Relaxed structures: BaCdAsF

In BaCdAsF, every Cd atom was replaced by Mg, Zn or Hg. Each began in the structure of BaCdAsF, and the atoms and the lattice relaxed within its symmetry.

BaCdAsF (P4/nmm), relaxed in MS0 (VASP):
{"group": "P4/nmm", "origin": 2, "cell": {"a": 4.415, "c": 9.617}, "sites": [["As", "2c", 0.25, 0.25, 0.3252], ["Ba", "2c", 0.25, 0.25, 0.846], ["Cd", "2b", 0.25, 0.75, 0.5], ["F", "2a", 0.25, 0.75, 0]]}

BaMgAsF (P4/nmm), relaxed in MS0 (VASP):
{"group": "P4/nmm", "origin": 2, "cell": {"a": 4.394, "c": 9.658}, "sites": [["As", "2c", 0.25, 0.25, 0.3403], ["Ba", "2c", 0.25, 0.25, 0.8461], ["F", "2a", 0.25, 0.75, 0], ["Mg", "2b", 0.25, 0.75, 0.5]]}

BaZnAsF (P4/nmm), relaxed in MS0 (VASP):
{"group": "P4/nmm", "origin": 2, "cell": {"a": 4.222, "c": 9.614}, "sites": [["As", "2c", 0.25, 0.25, 0.3461], ["Ba", "2c", 0.25, 0.25, 0.8364], ["F", "2a", 0.25, 0.75, 0], ["Zn", "2b", 0.25, 0.75, 0.5]]}

BaHgAsF (P4/nmm), relaxed in PBEsol (VASP):
{"group": "P4/nmm", "origin": 2, "cell": {"a": 4.436, "c": 9.143}, "sites": [["As", "2c", 0.25, 0.25, 0.3137], ["Ba", "2c", 0.25, 0.25, 0.8439], ["F", "2a", 0.25, 0.75, 0], ["Hg", "2b", 0.25, 0.75, 0.5]]}

BaHgAsF (P4/nmm), relaxed in MS0 (VASP):
{"group": "P4/nmm", "origin": 2, "cell": {"a": 4.465, "c": 9.337}, "sites": [["As", "2c", 0.25, 0.25, 0.3216], ["Ba", "2c", 0.25, 0.25, 0.8438], ["F", "2a", 0.25, 0.75, 0], ["Hg", "2b", 0.25, 0.75, 0.5]]}

BaHgAsF (P4/nmm), held on the lattice of BaCdAsF, relaxed in r2SCAN (VASP) (doubtful):
{"group": "P4/nmm", "origin": 2, "cell": {"a": 4.426, "c": 9.575}, "sites": [["As", "2c", 0.25, 0.25, 0.3184], ["Ba", "2c", 0.25, 0.25, 0.8449], ["F", "2a", 0.25, 0.75, 0], ["Hg", "2b", 0.25, 0.75, 0.5]]}

BaHgAsF (P4/nmm), held on the lattice of BaCdAsF, relaxed in PBEsol (VASP):
{"group": "P4/nmm", "origin": 2, "cell": {"a": 4.378, "c": 9.412}, "sites": [["As", "2c", 0.25, 0.25, 0.3159], ["Ba", "2c", 0.25, 0.25, 0.8433], ["F", "2a", 0.25, 0.75, 0], ["Hg", "2b", 0.25, 0.75, 0.5]]}

BaHgAsF (P4/nmm), held on the lattice of BaCdAsF, relaxed in MS0 (VASP):
{"group": "P4/nmm", "origin": 2, "cell": {"a": 4.416, "c": 9.617}, "sites": [["As", "2c", 0.25, 0.25, 0.3238], ["Ba", "2c", 0.25, 0.25, 0.8435], ["F", "2a", 0.25, 0.75, 0], ["Hg", "2b", 0.25, 0.75, 0.5]]}
